Crystal record: IrNi2Si6 (P-3m1)

IrNi2Si6 was built from CoNi2Si6 (P-3m1; itself made from NiSi2 by substitution) by replacing Co by Ir.

VASP relaxed the cell in PBEsol, with PBE PAW potentials (Si, Ni, Ir), a 450 eV cutoff, Gaussian smearing of 0.1 eV. A copy was also relaxed with the machine-learned potential PET-OMat-S.

Computing times, on virtual CPUs of a shared server
Method | k-points | One run
PBEsol (VASP) | 9×9×3 | not given
r2SCAN (GPAW) | 9×9×3 | 3.1 min on 4 CPUs
PET-OMat-S | n/a | under 1 s on 1 CPU
One run is the wall time to compute the 9-atom cell from scratch, at fixed geometry with those k-points, plus any analysis of its bands, orbitals and charges, which differs between methods.

The density of states is a broadened average over interpolated bands, and can be 20% or more from the value at the Fermi level itself. The properties listed below are for a state with no moment on Ni.

The crystal is trigonal, P-3m1 (No. 164), with a = 3.886 Å, c = 9.501 Å. Its sites are Si 2d (2/3, 1/3, 0.416), 2c (0, 0, 0.258), 2d (1/3, 2/3, 0.094); Ir 1a (0, 0, 0); Ni 2d (1/3, 2/3, 0.340).

Formation energy (eV/atom): PBEsol gives −0.486, PET-OMat-S gives −0.393
Volume per atom (Å³): PBEsol gives 13.81, PET-OMat-S gives 14.12
Bulk modulus (GPa): PET-OMat-S gives 154
Density of states at E_F (states/eV per atom): PBEsol gives 0.28

It has no band gap in PBEsol. With 13×13×5 k-points in place of 9×9×3, PBEsol gives a density of states at E_F of 0.25 states/eV per atom.

At 0 K, PET-OMat-S finds no imaginary vibration in a supercell of 36 atoms.